Relaxed structures: BaNiO3

In BaNiO3, a fraction x of the Ni atoms was replaced by Pd. Every composition used one cell of 10 atoms with 2 of these sites, and the atoms and the lattice relaxed.

Ba2NiPdO6 (P-3m1), unstable to distortion according to a learned potential, relaxed in PBEsol (VASP):
{"group": "P-3m1", "cell": {"a": 5.612, "c": 5.044}, "sites": [["Ba", "2d", "1/3", "2/3", 0.2826], ["Ni", "1b", 0, 0, 0.5], ["O", "6i", 0.1515, 0.303, 0.732], ["Pd", "1a", 0, 0, 0]]}

Ba2NiPdO6 (P-3m1), unstable to distortion according to a learned potential, relaxed in PBEsol+U (our DFT code):
{"group": "P-3m1", "cell": {"a": 5.616, "c": 5.039}, "sites": [["Ba", "2d", "1/3", "2/3", 0.282], ["Ni", "1b", 0, 0, 0.5], ["O", "6i", 0.1515, 0.3029, 0.7327], ["Pd", "1a", 0, 0, 0]]}

Ba2NiPdO6 (P-3m1), unstable to distortion according to a learned potential, relaxed in r2SCAN+rVV10 (our DFT code):
{"group": "P-3m1", "cell": {"a": 5.641, "c": 5.017}, "sites": [["Ba", "2d", "1/3", "2/3", 0.2723], ["Ni", "1b", 0, 0, 0.5], ["O", "6i", 0.1511, 0.3022, 0.7314], ["Pd", "1a", 0, 0, 0]]}

BaPdO3 (P63/mmc), unstable to distortion according to a learned potential, relaxed in PBEsol+U (our DFT code):
{"group": "P6_3/mmc", "cell": {"a": 5.633, "c": 5.264}, "sites": [["Ba", "2c", "1/3", "2/3", 0.25], ["O", "6h", 0.1553, 0.3107, 0.75], ["Pd", "2a", 0, 0, 0]]}

BaPdO3 (P63/mmc), unstable to distortion according to a learned potential, relaxed in r2SCAN+rVV10 (our DFT code):
{"group": "P6_3/mmc", "cell": {"a": 5.666, "c": 5.231}, "sites": [["Ba", "2c", "1/3", "2/3", 0.25], ["O", "6h", 0.1557, 0.3113, 0.75], ["Pd", "2a", 0, 0, 0]]}
